Relaxed structures: Ba2CoZnN

In Ba2CoZnN, one Co atom in 6 was replaced by Mg, Ga or Ir. All runs used one cell of 30 atoms, in which the atoms and the lattice relaxed.

Mg substituting for Co in Ba2CoZnN (P4/mmm), 1 in 6, relaxed in r2SCAN:
{"group": "I4/mmm", "cell": {"a": 8.206, "c": 21.765}, "sites": [["Ba", "8f", 0.25, 0.25, 0.25], ["Ba", "16m", 0.2461, 0.2461, 0.4132], ["Co", "2b", 0, 0, 0.5], ["Co", "4e", 0, 0, 0.1759], ["Co", "4e", 0, 0, 0.3367], ["Mg", "2a", 0, 0, 0], ["N", "4e", 0, 0, 0.096], ["N", "4e", 0, 0, 0.2568], ["N", "4e", 0, 0, 0.4187], ["Zn", "4c", 0, 0.5, 0], ["Zn", "8g", 0, 0.5, 0.1723]]}

Mg substituting for Co in Ba2CoZnN (P4/mmm), 1 in 6, relaxed in PBEsol:
{"group": "I4/mmm", "cell": {"a": 8.048, "c": 21.661}, "sites": [["Ba", "8f", 0.25, 0.25, 0.25], ["Ba", "16m", 0.2463, 0.2463, 0.4131], ["Co", "2b", 0, 0, 0.5], ["Co", "4e", 0, 0, 0.1758], ["Co", "4e", 0, 0, 0.3368], ["Mg", "2a", 0, 0, 0], ["N", "4e", 0, 0, 0.0957], ["N", "4e", 0, 0, 0.2568], ["N", "4e", 0, 0, 0.4188], ["Zn", "4c", 0, 0.5, 0], ["Zn", "8g", 0, 0.5, 0.1711]]}

Mg substituting for Co in Ba2CoZnN (P4/mmm), 1 in 6, relaxed in HSE06:
{"group": "I4/mmm", "cell": {"a": 8.216, "c": 21.731}, "sites": [["Ba", "8f", 0.25, 0.25, 0.25], ["Ba", "16m", 0.2458, 0.2458, 0.4133], ["Co", "2b", 0, 0, 0.5], ["Co", "4e", 0, 0, 0.1771], ["Co", "4e", 0, 0, 0.337], ["Mg", "2a", 0, 0, 0], ["N", "4e", 0, 0, 0.0979], ["N", "4e", 0, 0, 0.2573], ["N", "4e", 0, 0, 0.4189], ["Zn", "4c", 0, 0.5, 0], ["Zn", "8g", 0, 0.5, 0.1717]]}

Ga substituting for Co in Ba2CoZnN (P4/mmm), 1 in 6, relaxed in r2SCAN:
30
Lattice="-5.7341 -5.7341 -0.0001 5.7389 -5.7389 0 -5.7364 0.0025 11.2717" pbc="T T T"
Zn 2.855 -2.863 0.017
Zn -2.881 -2.86 0.068
Ga -5.75 -5.728 0.465
N -0.013 -5.73 1.703
Ba -0.021 -8.558 1.981
Ba -2.84 -5.738 1.981
Ba 2.815 -5.722 1.981
Ba -0.004 -2.903 1.981
N -5.75 -5.728 2.412
Co -0.013 -5.73 3.493
Zn -2.882 -2.86 3.848
Zn -2.88 -8.597 3.906
Co -5.75 -5.728 4.148
N -0.014 -5.731 5.21
Ba -2.889 -5.72 5.644
Ba 2.862 -5.741 5.644
Ba -5.741 -2.867 5.644
Ba -0.023 -2.855 5.644
N -5.75 -5.728 5.918
Co -0.013 -5.731 6.963
Zn -2.879 -8.597 7.445
Zn -2.882 -2.86 7.502
Co -5.749 -5.728 7.67
N -0.011 -5.728 8.621
Ba -5.739 -8.692 9.401
Ba -8.713 -5.717 9.401
N -5.749 -5.727 9.441
Ba -2.785 -5.737 9.401
Ba -5.758 -2.763 9.401
Co -5.749 -5.728 11.206

Ga substituting for Co in Ba2CoZnN (P4/mmm), 1 in 6, relaxed in PBEsol:
30
Lattice="-5.6335 -5.6335 0.0005 5.6279 -5.6279 0 -5.6312 -0.0033 11.1562" pbc="T T T"
Zn 2.797 -8.438 0.024
Zn -2.834 -8.441 0.066
Ga -5.649 -5.628 0.377
N -0.018 -5.625 1.706
Ba -0.01 -8.409 1.955
Ba -2.802 -5.617 1.955
Ba 2.767 -5.631 1.955
Ba -0.024 -2.84 1.955
N -5.649 -5.628 2.342
Co -0.018 -5.625 3.486
Zn -2.834 -8.44 3.798
Zn -2.831 -2.81 3.844
Co -5.649 -5.628 4.074
N -0.018 -5.624 5.198
Ba -2.832 -11.248 5.587
Ba -5.641 -8.438 5.587
Ba -0.027 -8.444 5.587
Ba -2.838 -5.634 5.587
N -5.649 -5.628 5.839
Co -0.018 -5.625 6.952
Zn -2.834 -8.441 7.426
Zn -2.831 -2.81 7.379
Co -5.649 -5.628 7.582
N -0.02 -5.627 8.616
Ba -5.657 -8.524 9.301
Ba -8.545 -5.636 9.301
N -5.649 -5.628 9.346
Ba -2.753 -5.618 9.301
Ba -5.639 -2.732 9.301
Co -5.649 -5.628 11.104

Ga substituting for Co in Ba2CoZnN (P4/mmm), 1 in 6, relaxed in HSE06:
30
Lattice="-5.7485 -5.7485 -0.0003 5.7484 -5.7484 0 -5.7481 0.0003 11.2548" pbc="T T T"
Zn -2.889 -8.616 0.046
Zn -2.889 -2.867 0.045
Ga -5.764 -5.742 0.489
N -0.015 -5.742 1.686
Ba -0.014 -8.569 1.979
Ba -2.842 -5.741 1.979
Ba 2.812 -5.742 1.979
Ba -0.015 -2.915 1.979
N -5.764 -5.743 2.445
Co -0.016 -5.743 3.474
Zn -2.889 -8.616 3.859
Zn -2.889 -2.868 3.861
Co -5.765 -5.743 4.17
N -0.017 -5.744 5.187
Ba -2.878 -11.49 5.633
Ba -5.764 -8.605 5.633
Ba -0.016 -8.63 5.633
Ba -2.903 -5.742 5.633
N -5.765 -5.743 5.926
Co -0.016 -5.743 6.922
Zn -2.889 -8.616 7.477
Zn -2.889 -2.867 7.476
Co -5.763 -5.742 7.666
N -0.009 -5.736 8.566
Ba -5.763 -8.718 9.387
Ba -8.74 -5.742 9.387
N -5.763 -5.741 9.428
Ba -2.787 -5.742 9.386
Ba -5.763 -2.765 9.386
Co -5.762 -5.741 11.183

Ir substituting for Co in Ba2CoZnN (P4/mmm), 1 in 6, relaxed in r2SCAN:
{"group": "I4/mmm", "cell": {"a": 8.202, "c": 21.377}, "sites": [["Ba", "8f", 0.25, 0.25, 0.25], ["Ba", "16m", 0.2492, 0.2492, 0.4162], ["Co", "2b", 0, 0, 0.5], ["Co", "4e", 0, 0, 0.1707], ["Co", "4e", 0, 0, 0.335], ["Ir", "2a", 0, 0, 0], ["N", "4e", 0, 0, 0.0892], ["N", "4e", 0, 0, 0.2529], ["N", "4e", 0, 0, 0.4176], ["Zn", "4c", 0, 0.5, 0], ["Zn", "8g", 0, 0.5, 0.1668]]}

Ir substituting for Co in Ba2CoZnN (P4/mmm), 1 in 6, relaxed in PBEsol:
{"group": "I4/mmm", "cell": {"a": 8.049, "c": 21.286}, "sites": [["Ba", "8f", 0.25, 0.25, 0.25], ["Ba", "16m", 0.2491, 0.2491, 0.4161], ["Co", "2b", 0, 0, 0.5], ["Co", "4e", 0, 0, 0.1707], ["Co", "4e", 0, 0, 0.335], ["Ir", "2a", 0, 0, 0], ["N", "4e", 0, 0, 0.0891], ["N", "4e", 0, 0, 0.2529], ["N", "4e", 0, 0, 0.4176], ["Zn", "4c", 0, 0.5, 0], ["Zn", "8g", 0, 0.5, 0.167]]}

Ir substituting for Co in Ba2CoZnN (P4/mmm), 1 in 6, relaxed in HSE06:
{"group": "I4/mmm", "cell": {"a": 8.216, "c": 21.272}, "sites": [["Ba", "8f", 0.25, 0.25, 0.25], ["Ba", "16m", 0.2492, 0.2492, 0.4163], ["Co", "2b", 0, 0, 0.5], ["Co", "4e", 0, 0, 0.1708], ["Co", "4e", 0, 0, 0.3351], ["Ir", "2a", 0, 0, 0], ["N", "4e", 0, 0, 0.0895], ["N", "4e", 0, 0, 0.2529], ["N", "4e", 0, 0, 0.4176], ["Zn", "4c", 0, 0.5, 0], ["Zn", "8g", 0, 0.5, 0.1662]]}
